Relaxed structures: Ti2GeSi3

Shear strain was applied to Ti2GeSi3 between [010] and [001]. The strain is the decrease of the right angle between them, in hundredths of a radian. Indices refer to the conventional cell of the ordered crystal (C222). Only the atoms relaxed in the strained cells.

Ti2GeSi3 (C222), relaxed in LAK (VASP):
{"group": "C222", "cell": {"a": 4.864, "b": 8.629, "c": 8.37}, "sites": [["Ge", "4j", 0, 0.5, 0.3323], ["Si", "4i", 0, 0, 0.157], ["Si", "4k", 0.25, 0.25, 0.5853], ["Si", "4k", 0.25, 0.25, 0.911], ["Ti", "2b", 0, 0.5, 0], ["Ti", "2d", 0, 0, 0.5], ["Ti", "4k", 0.25, 0.25, 0.248]]}

Ti2GeSi3 (C222), +1.8% shear strain between [010] and [001], relaxed in r2SCAN (VASP):
{"group": "C2", "cell": {"a": 8.591, "b": 4.84, "c": 8.34, "beta": 91.03}, "sites": [["Ge", "4c", 0.0003, 0.5012, 0.3316], ["Si", "4c", 0.0002, 0.0012, 0.8421], ["Si", "4c", 0.2499, 0.2486, 0.4148], ["Si", "4c", 0.2499, 0.749, 0.9127], ["Ti", "2a", 0, 0.5015, 0], ["Ti", "2b", 0, 0.0013, 0.5], ["Ti", "4c", 0.2499, 0.2486, 0.7513]]}

Ti2GeSi3 (C222), +1.8% shear strain between [010] and [001], relaxed in PBEsol (GPAW):
{"group": "C2", "cell": {"a": 8.574, "b": 4.82, "c": 8.28, "beta": 91.03}, "sites": [["Ge", "4c", 0.0003, 0.5013, 0.331], ["Si", "4c", 0.0002, 0.0013, 0.8401], ["Si", "4c", 0.2499, 0.2484, 0.4163], ["Si", "4c", 0.2499, 0.7489, 0.914], ["Ti", "2a", 0, 0.5015, 0], ["Ti", "2b", 0, 0.0013, 0.5], ["Ti", "4c", 0.25, 0.2486, 0.7512]]}

Ti2GeSi3 (C222), +1.8% shear strain between [010] and [001], relaxed in LAK (VASP):
{"group": "C2", "cell": {"a": 8.629, "b": 4.864, "c": 8.37, "beta": 91.03}, "sites": [["Ge", "4c", 0.0002, 0.5011, 0.3324], ["Si", "4c", 0.0005, 0.0011, 0.843], ["Si", "4c", 0.2499, 0.2486, 0.4146], ["Si", "4c", 0.25, 0.2488, 0.089], ["Ti", "2a", 0, 0.5019, 0], ["Ti", "2b", 0, 0.0019, 0.5], ["Ti", "4c", 0.2498, 0.7485, 0.2481]]}

Ti2GeSi3 (C222), +3.6% shear strain between [010] and [001], relaxed in r2SCAN (VASP):
{"group": "C2", "cell": {"a": 8.592, "b": 4.84, "c": 8.341, "beta": 92.06}, "sites": [["Ge", "4c", 0.0006, 0.5024, 0.3317], ["Si", "4c", 0.0005, 0.0024, 0.8421], ["Si", "4c", 0.2497, 0.2472, 0.4148], ["Si", "4c", 0.2498, 0.748, 0.9127], ["Ti", "2a", 0, 0.503, 0], ["Ti", "2b", 0, 0.0026, 0.5], ["Ti", "4c", 0.2499, 0.2472, 0.7513]]}

Ti2GeSi3 (C222), +3.6% shear strain between [010] and [001], relaxed in PBEsol (GPAW):
{"group": "C2", "cell": {"a": 8.575, "b": 4.82, "c": 8.281, "beta": 92.06}, "sites": [["Ge", "4c", 0.0005, 0.5027, 0.3311], ["Si", "4c", 0.0004, 0.0027, 0.8401], ["Si", "4c", 0.2497, 0.2469, 0.4163], ["Si", "4c", 0.2498, 0.7477, 0.914], ["Ti", "2a", 0, 0.503, 0], ["Ti", "2b", 0, 0.0026, 0.5], ["Ti", "4c", 0.2499, 0.2472, 0.7512]]}

Ti2GeSi3 (C222), +3.6% shear strain between [010] and [001], relaxed in LAK (VASP):
{"group": "C2", "cell": {"a": 8.63, "b": 4.864, "c": 8.371, "beta": 92.06}, "sites": [["Ge", "4c", 0.0003, 0.5024, 0.3324], ["Si", "4c", 0.0009, 0.0024, 0.843], ["Si", "4c", 0.2497, 0.2473, 0.4146], ["Si", "4c", 0.2499, 0.7477, 0.911], ["Ti", "2a", 0, 0.5034, 0], ["Ti", "2b", 0, 0.0033, 0.5], ["Ti", "4c", 0.2496, 0.7469, 0.2481]]}

Ti2GeSi3 (C222), +5.4% shear strain between [010] and [001], relaxed in r2SCAN (VASP):
{"group": "C2", "cell": {"a": 8.594, "b": 4.84, "c": 8.343, "beta": 93.09}, "sites": [["Ge", "4c", 0.0009, 0.5036, 0.3317], ["Si", "4c", 0.0007, 0.0036, 0.8421], ["Si", "4c", 0.2495, 0.2459, 0.4147], ["Si", "4c", 0.2497, 0.7469, 0.9127], ["Ti", "2a", 0, 0.5045, 0], ["Ti", "2b", 0, 0.004, 0.5], ["Ti", "4c", 0.2499, 0.2458, 0.7513]]}

Ti2GeSi3 (C222), +5.4% shear strain between [010] and [001], relaxed in PBEsol (GPAW):
{"group": "C2", "cell": {"a": 8.577, "b": 4.82, "c": 8.283, "beta": 93.09}, "sites": [["Ge", "4c", 0.0008, 0.504, 0.3311], ["Si", "4c", 0.0006, 0.004, 0.8401], ["Si", "4c", 0.2496, 0.2453, 0.4162], ["Si", "4c", 0.2497, 0.7466, 0.914], ["Ti", "2a", 0, 0.5046, 0], ["Ti", "2b", 0, 0.004, 0.5], ["Ti", "4c", 0.2499, 0.2458, 0.7512]]}

Ti2GeSi3 (C222), +5.4% shear strain between [010] and [001], relaxed in LAK (VASP):
{"group": "C2", "cell": {"a": 8.632, "b": 4.864, "c": 8.373, "beta": 93.09}, "sites": [["Ge", "4c", 0.0005, 0.5036, 0.3325], ["Si", "4c", 0.0013, 0.0036, 0.843], ["Si", "4c", 0.2495, 0.2458, 0.4145], ["Si", "4c", 0.2497, 0.7467, 0.911], ["Ti", "2a", 0, 0.5046, 0], ["Ti", "2b", 0, 0.0043, 0.5], ["Ti", "4c", 0.2495, 0.7458, 0.2482]]}
